Relaxed structures: SrTaNO2

One point defect at a time was put into SrTaNO2: O vacancy (site 2 of 6); Ta vacancy (next to 3 N and 3 O). The perfect cell has 30 atoms. Its lattice was held, and the atoms relaxed.

SrTaNO2 (Pm), relaxed in r2SCAN (VASP):
{"group": "Pm", "cell": {"a": 5.777, "b": 3.986, "c": 9.089, "beta": 107.62}, "sites": [["N", "1b", 0.0027, 0.5, 0.496], ["N", "1b", 0.182, 0.5, 0.8391], ["N", "1b", 0.5052, 0.5, 0.5039], ["O", "1a", 0.1832, 0, 0.3196], ["O", "1a", 0.5346, 0, 0.0098], ["O", "1a", 0.8411, 0, 0.6798], ["O", "1b", 0.3762, 0.5, 0.1753], ["O", "1b", 0.6831, 0.5, 0.8408], ["O", "1b", 0.8686, 0.5, 0.1609], ["Sr", "1a", 0.3345, 0, 0.6672], ["Sr", "1a", 0.6606, 0, 0.3219], ["Sr", "1a", 0.9885, 0, 0.9967], ["Ta", "1b", 0.1715, 0.5, 0.3419], ["Ta", "1b", 0.486, 0.5, 0.9894], ["Ta", "1b", 0.827, 0.5, 0.6538]]}

SrTaNO2 (Pm), relaxed in PBEsol (VASP):
{"group": "Pm", "cell": {"a": 5.751, "b": 3.972, "c": 9.06, "beta": 107.79}, "sites": [["N", "1b", 0.1798, 0.5, 0.8384], ["N", "1b", 0.5022, 0.5, 0.5045], ["N", "1b", 0.9999, 0.5, 0.4949], ["O", "1a", 0.1811, 0, 0.3169], ["O", "1a", 0.534, 0, 0.0108], ["O", "1a", 0.8385, 0, 0.6803], ["O", "1b", 0.3763, 0.5, 0.1761], ["O", "1b", 0.6821, 0.5, 0.8409], ["O", "1b", 0.8653, 0.5, 0.1588], ["Sr", "1a", 0.3382, 0, 0.6668], ["Sr", "1a", 0.6625, 0, 0.324], ["Sr", "1a", 0.989, 0, 0.9964], ["Ta", "1b", 0.1742, 0.5, 0.341], ["Ta", "1b", 0.4893, 0.5, 0.9908], ["Ta", "1b", 0.8325, 0.5, 0.6555]]}

A neutral O vacancy (site 2 of 6) in SrTaNO2 (Pm), 30-atom cell, spin-polarized, relaxed in r2SCAN (VASP):
29
Lattice="-5.7774 3.9858 -0.0271 -5.7774 -3.9858 -0.0271 2.9858 0 8.6773" pbc="T T T"
Sr -0.042 0 0.016
O -2.649 0 0.111
O -7.016 -1.895 1.375
O -7.016 1.895 1.375
O -4.124 -2.129 1.459
O -4.124 2.129 1.459
Sr -8.627 0 2.745
O -5.457 0 2.677
Sr -2.837 0 2.78
O -0.013 0 2.841
Ta -5.747 -1.97 2.937
Ta -5.747 1.97 2.937
N -4.257 -2.017 4.334
N -7.142 -1.836 4.269
N -7.142 1.836 4.269
N -4.257 2.017 4.334
Ta -2.818 -2.014 5.65
Ta -2.818 2.014 5.65
Sr -5.662 0 5.757
O -2.667 0 5.753
Sr 0.061 0 5.759
O -8.749 0 5.974
N -1.289 -2.052 7.261
O -4.194 -1.806 7.262
O -4.194 1.806 7.262
N -1.289 2.052 7.261
Ta -5.733 -1.941 8.537
Ta -5.733 1.941 8.537
Sr -2.833 0 8.622

A neutral O vacancy (site 2 of 6) in SrTaNO2 (Pm), 30-atom cell, spin-polarized, relaxed in PBEsol (VASP):
29
Lattice="-5.7506 3.9721 -0.0169 -5.7506 -3.9721 -0.0169 2.9567 0 8.6351" pbc="T T T"
Sr -0.007 0 0.035
O -2.69 0 0.17
O -4.168 -2.201 1.433
O -7.051 -1.863 1.381
O -7.051 1.863 1.381
O -4.168 2.201 1.433
O -5.396 0 2.61
Sr -8.545 0 2.741
Sr -2.787 0 2.828
Ta -5.673 -1.962 2.926
O -0.107 0 2.852
Ta -5.673 1.962 2.926
N -4.267 -2.017 4.323
N -7.125 -1.774 4.256
N -7.125 1.774 4.256
N -4.267 2.017 4.323
Ta -2.744 -2.021 5.643
Ta -2.744 2.021 5.643
Sr -5.586 0 5.739
O -2.66 0 5.686
Sr 0.095 0 5.698
O -8.763 0 6.006
N -1.312 -2.035 7.227
O -4.21 -1.769 7.245
O -4.21 1.769 7.245
N -1.312 2.035 7.227
Ta -5.698 -1.942 8.525
Ta -5.698 1.942 8.525
Sr -2.827 0 8.592

A neutral Ta vacancy (next to 3 N and 3 O) in SrTaNO2 (Pm), 30-atom cell, spin-polarized, relaxed in r2SCAN (VASP):
29
Lattice="-5.7774 3.9858 -0.0271 -5.7774 -3.9858 -0.0271 2.9858 0 8.6773" pbc="T T T"
Ta -8.593 -1.937 -0.006
Sr -5.739 -3.905 0.089
O -3.03 0.078 0.15
O -4.287 -2.108 1.14
O -7.168 -1.921 1.44
O -7.112 2.146 1.524
O -4.167 2.391 1.549
O -5.368 0.146 2.569
Sr -8.435 0.142 2.838
Ta -5.55 -1.874 2.964
Sr -2.691 0.046 2.955
O -0.075 0.1 2.983
Ta -5.627 2.098 2.984
N -4.072 -1.97 4.046
O -4.012 2.369 4.34
N -6.941 -1.59 4.379
N -6.701 1.79 4.571
Sr 0.353 0.142 5.738
N -7.194 1.347 5.736
Sr -5.074 -0.333 5.831
O -2.572 0.271 5.841
Ta -2.473 2.099 5.809
N -0.899 -2.133 6.912
O -4.011 2.532 7.216
N -1.228 2.339 7.321
O -4.191 -2.157 7.399
Ta -5.598 2.035 8.458
Sr -2.656 -0.131 8.604
O -5.172 0.129 8.588

A neutral Ta vacancy (next to 3 N and 3 O) in SrTaNO2 (Pm), 30-atom cell, spin-polarized, relaxed in PBEsol (VASP):
29
Lattice="-5.7506 3.9721 -0.0169 -5.7506 -3.9721 -0.0169 2.9567 0 8.6351" pbc="T T T"
Ta -8.554 -1.928 0.016
Sr -5.698 -3.89 0.088
O -3.029 0.08 0.167
O -4.266 -2.108 1.151
O -7.117 -1.901 1.444
O -7.091 2.144 1.507
O -4.144 2.401 1.554
O -5.34 0.148 2.557
Sr -8.401 0.151 2.856
Ta -5.542 -1.866 2.956
Sr -2.694 0.025 2.955
O -0.098 0.103 2.975
Ta -5.602 2.095 2.976
N -4.045 -1.962 4.039
O -4.009 2.381 4.325
N -6.919 -1.575 4.373
N -6.679 1.774 4.565
Sr 0.333 0.143 5.713
N -7.151 1.331 5.725
Sr -5.07 -0.361 5.822
O -2.582 0.265 5.822
Ta -2.491 2.097 5.79
N -0.907 -2.135 6.884
O -4.009 2.548 7.183
N -1.239 2.345 7.292
O -4.18 -2.164 7.371
Ta -5.57 2.033 8.452
Sr -2.655 -0.163 8.564
O -5.151 0.122 8.55
